Relaxed structures: Dy2CuGa

Films of Dy2CuGa with (110) faces were cut to different thicknesses. Each has the bulk's composition, and bare surfaces. The in-plane lattice was held at the bulk's, and all atoms relaxed.

Dy2CuGa (P4/mmm), spin-polarized, not the ground state, relaxed in r2SCAN:
{"group": "P4/mmm", "cell": {"a": 3.501, "c": 7.117}, "sites": [["Cu", "1c", 0.5, 0.5, 0], ["Dy", "2g", 0, 0, 0.2409], ["Ga", "1d", 0.5, 0.5, 0.5]]}

The (110) surface of Dy2CuGa (P4/mmm), 4.9 Å film, spin-polarized, not the ground state, relaxed in PBEsol:
8
Lattice="7.0561 0 0 0 4.8815 0 0 0 15.4407" pbc="T T F"
Dy 1.723 2.441 6.371
Dy 5.333 2.441 6.371
Ga 3.528 0 6.726
Cu 0 0 6.951
Cu 0 2.441 8.489
Ga 3.528 2.441 8.714
Dy 1.723 0 9.07
Dy 5.333 0 9.07
